Relaxed structures: Ga6Te5Se

Sheets with different numbers of layers were taken from layered Ga6Te5Se, stacked as in the bulk. Each sheet stands free in vacuum, and its atoms and in-plane lattice relaxed.

Ga6Te5Se (Cm), relaxed in HSE06+D3 (VASP):
{"group": "Cm", "cell": {"a": 17.566, "b": 4.038, "c": 10.469, "beta": 105.6}, "sites": [["Ga", "2a", 0.0675, 0.5, 0.0801], ["Ga", "2a", 0.1371, 0, 0.42], ["Ga", "2a", 0.2428, 0, 0.309], ["Ga", "2a", 0.2587, 0.5, 0.7008], ["Ga", "2a", 0.3571, 0.5, 0.5755], ["Ga", "2a", 0.4402, 0, 0.9115], ["Se", "2a", 0.3313, 0.5, 0.3341], ["Te", "2a", 0.0403, 0.5, 0.3215], ["Te", "2a", 0.1579, 0, 0.6795], ["Te", "2a", 0.162, 0, 0.0555], ["Te", "2a", 0.3491, 0.5, 0.9491], ["Te", "2a", 0.4561, 0, 0.6634]]}

Ga6Te5Se (Cm), relaxed in rVV10 (our DFT code):
{"group": "Cm", "cell": {"a": 17.275, "b": 4.144, "c": 10.466, "beta": 103.18}, "sites": [["Ga", "2a", 0.0679, 0.5, 0.0781], ["Ga", "2a", 0.1331, 0, 0.42], ["Ga", "2a", 0.244, 0, 0.3053], ["Ga", "2a", 0.258, 0.5, 0.7052], ["Ga", "2a", 0.3603, 0.5, 0.5745], ["Ga", "2a", 0.44, 0, 0.9131], ["Se", "2a", 0.3356, 0.5, 0.3296], ["Te", "2a", 0.0346, 0.5, 0.3239], ["Te", "2a", 0.1542, 0, 0.684], ["Te", "2a", 0.1656, 0, 0.0495], ["Te", "2a", 0.346, 0.5, 0.9562], ["Te", "2a", 0.4607, 0, 0.6605]]}

Ga6Te5Se (Cm), relaxed in r2SCAN+D3(BJ) (our DFT code):
{"group": "Cm", "cell": {"a": 17.432, "b": 4.038, "c": 10.435, "beta": 105.5}, "sites": [["Ga", "2a", 0.0674, 0.5, 0.0794], ["Ga", "2a", 0.1362, 0, 0.4188], ["Ga", "2a", 0.2425, 0, 0.3089], ["Ga", "2a", 0.2592, 0.5, 0.7015], ["Ga", "2a", 0.3575, 0.5, 0.5763], ["Ga", "2a", 0.4405, 0, 0.9121], ["Se", "2a", 0.3316, 0.5, 0.3344], ["Te", "2a", 0.0387, 0.5, 0.3206], ["Te", "2a", 0.1578, 0, 0.6789], ["Te", "2a", 0.1624, 0, 0.0544], ["Te", "2a", 0.3491, 0.5, 0.9509], ["Te", "2a", 0.457, 0, 0.6638]]}

Ga6Te5Se (Cm), relaxed in r2SCAN+D4 (our DFT code):
{"group": "Cm", "cell": {"a": 17.502, "b": 4.041, "c": 10.467, "beta": 105.74}, "sites": [["Ga", "2a", 0.0673, 0.5, 0.0795], ["Ga", "2a", 0.1364, 0, 0.4185], ["Ga", "2a", 0.2422, 0, 0.3091], ["Ga", "2a", 0.2595, 0.5, 0.7011], ["Ga", "2a", 0.3574, 0.5, 0.5766], ["Ga", "2a", 0.4405, 0, 0.9121], ["Se", "2a", 0.331, 0.5, 0.3351], ["Te", "2a", 0.0392, 0.5, 0.3203], ["Te", "2a", 0.1583, 0, 0.6783], ["Te", "2a", 0.162, 0, 0.0549], ["Te", "2a", 0.3494, 0.5, 0.9503], ["Te", "2a", 0.4567, 0, 0.6643]]}

A sheet of Ga6Te5Se (Cm), 1 layer, relaxed in HSE06+D3 (VASP):
12
Lattice="11.8411 0.0068 0 -0.6885 3.9719 0 0 0 18.2806" pbc="T T F"
Se 4.941 2.902 6.53
Te 1.8 0.312 6.968
Te 8.74 1.515 7.123
Ga 4.319 0.749 7.675
Ga 6.894 3.241 7.965
Ga 0.818 2.187 8.594
Ga 10.341 1.792 9.261
Ga 4.189 0.726 10.115
Ga 6.904 3.242 10.406
Te 2.29 2.442 10.838
Te 9.468 3.687 10.93
Te 6.212 1.077 11.786

A sheet of Ga6Te5Se (Cm), 1 layer, relaxed in rVV10 (our DFT code):
12
Lattice="12.0112 -0.009 0 -0.7037 4.0599 0 0 0 18.2806" pbc="T T F"
Se 4.998 2.957 6.503
Te 1.798 0.312 6.914
Te 8.878 1.539 7.083
Ga 4.357 0.755 7.669
Ga 7.004 3.305 7.945
Ga 0.814 2.232 8.574
Ga 10.499 1.82 9.269
Ga 4.227 0.733 10.143
Ga 7.025 3.309 10.418
Te 2.297 2.489 10.88
Te 9.635 3.761 10.977
Te 6.313 1.094 11.816

A sheet of Ga6Te5Se (Cm), 1 layer, relaxed in r2SCAN+D3(BJ) (our DFT code):
12
Lattice="11.7855 -0.0062 0 -0.6896 3.9785 0 0 0 18.2806" pbc="T T F"
Se 4.905 2.899 6.547
Te 1.777 0.308 6.968
Te 8.696 1.507 7.128
Ga 4.29 0.744 7.689
Ga 6.859 3.238 7.975
Ga 0.804 2.188 8.589
Ga 10.299 1.785 9.256
Ga 4.163 0.722 10.112
Ga 6.88 3.241 10.397
Te 2.27 2.442 10.833
Te 9.441 3.685 10.924
Te 6.191 1.073 11.772

A sheet of Ga6Te5Se (Cm), 1 layer, relaxed in r2SCAN+D4 (our DFT code):
12
Lattice="11.7893 -0.0058 0 -0.6897 3.979 0 0 0 18.2806" pbc="T T F"
Se 4.907 2.9 6.548
Te 1.778 0.308 6.969
Te 8.699 1.508 7.127
Ga 4.291 0.744 7.689
Ga 6.862 3.239 7.975
Ga 0.805 2.189 8.589
Ga 10.302 1.786 9.255
Ga 4.165 0.722 10.112
Ga 6.882 3.242 10.397
Te 2.271 2.443 10.834
Te 9.444 3.686 10.923
Te 6.193 1.073 11.772

A sheet of Ga6Te5Se (Cm), 2 layers, relaxed in HSE06+D3 (VASP):
24
Lattice="11.8714 0.0093 0 -0.6894 3.9773 0 0 0 25.6433" pbc="T T F"
Se 4.949 2.906 6.423
Te 1.806 0.313 6.856
Te 8.766 1.519 6.998
Ga 4.326 0.75 7.566
Ga 6.919 3.248 7.837
Ga 0.823 2.191 8.48
Ga 10.371 1.798 9.133
Ga 4.192 0.727 10.004
Ga 6.931 3.25 10.274
Te 2.295 2.446 10.726
Te 9.495 3.694 10.799
Te 6.236 1.081 11.641
Se 0.944 0.164 14.009
Te 8.994 1.559 14.46
Te 4.037 2.748 14.625
Ga 11.515 1.996 15.153
Ga 2.883 0.5 15.458
Ga 7.992 3.434 16.074
Ga 5.669 3.031 16.737
Ga 11.377 1.972 17.594
Ga 2.907 0.504 17.897
Te 9.475 3.691 18.312
Te 5.478 0.95 18.403
Te 1.525 2.313 19.274

A sheet of Ga6Te5Se (Cm), 2 layers, relaxed in rVV10 (our DFT code):
24
Lattice="12.0642 -0.0072 0 -0.7062 4.0743 0 0 0 25.6433" pbc="T T F"
Se 5.009 2.967 6.513
Te 1.799 0.312 6.905
Te 8.918 1.546 7.053
Ga 4.359 0.756 7.668
Ga 7.045 3.319 7.914
Ga 0.814 2.24 8.561
Ga 10.544 1.828 9.241
Ga 4.218 0.731 10.141
Ga 7.069 3.324 10.383
Te 2.289 2.495 10.885
Te 9.684 3.777 10.951
Te 6.344 1.1 11.762
Se 0.956 0.166 13.86
Te 9.116 1.58 14.314
Te 4.114 2.811 14.483
Ga 11.685 2.025 15.034
Ga 2.944 0.51 15.332
Ga 8.11 3.504 15.965
Ga 5.771 3.099 16.65
Ga 11.55 2.002 17.512
Ga 2.986 0.517 17.805
Te 9.619 3.766 18.252
Te 5.602 0.971 18.351
Te 1.567 2.37 19.196

A sheet of Ga6Te5Se (Cm), 2 layers, relaxed in r2SCAN+D3(BJ) (our DFT code):
24
Lattice="11.8087 -0.0042 0 -0.6903 3.9825 0 0 0 25.6433" pbc="T T F"
Se 4.904 2.901 6.478
Te 1.771 0.307 6.89
Te 8.715 1.511 7.035
Ga 4.283 0.742 7.615
Ga 6.877 3.243 7.879
Ga 0.801 2.19 8.511
Ga 10.316 1.788 9.167
Ga 4.15 0.719 10.036
Ga 6.9 3.247 10.297
Te 2.26 2.443 10.764
Te 9.459 3.691 10.835
Te 6.203 1.075 11.655
Se 0.939 0.163 13.983
Te 8.937 1.549 14.426
Te 4.018 2.747 14.593
Ga 11.451 1.985 15.128
Ga 2.873 0.498 15.432
Ga 7.945 3.428 16.038
Ga 5.649 3.03 16.7
Ga 11.32 1.962 17.552
Ga 2.91 0.504 17.853
Te 9.424 3.684 18.273
Te 5.477 0.949 18.365
Te 1.531 2.316 19.225

A sheet of Ga6Te5Se (Cm), 2 layers, relaxed in r2SCAN+D4 (our DFT code):
24
Lattice="11.8164 -0.0036 0 -0.6905 3.9839 0 0 0 25.6433" pbc="T T F"
Se 4.912 2.903 6.46
Te 1.776 0.308 6.874
Te 8.723 1.512 7.018
Ga 4.29 0.744 7.597
Ga 6.884 3.245 7.862
Ga 0.804 2.191 8.494
Ga 10.325 1.79 9.149
Ga 4.156 0.72 10.018
Ga 6.907 3.249 10.281
Te 2.266 2.444 10.746
Te 9.467 3.693 10.817
Te 6.209 1.076 11.639
Se 0.937 0.162 14.001
Te 8.94 1.55 14.444
Te 4.019 2.748 14.61
Ga 11.456 1.986 15.145
Ga 2.874 0.498 15.448
Ga 7.948 3.429 16.057
Ga 5.65 3.031 16.718
Ga 11.324 1.963 17.569
Ga 2.909 0.504 17.869
Te 9.428 3.686 18.291
Te 5.476 0.949 18.383
Te 1.529 2.317 19.242
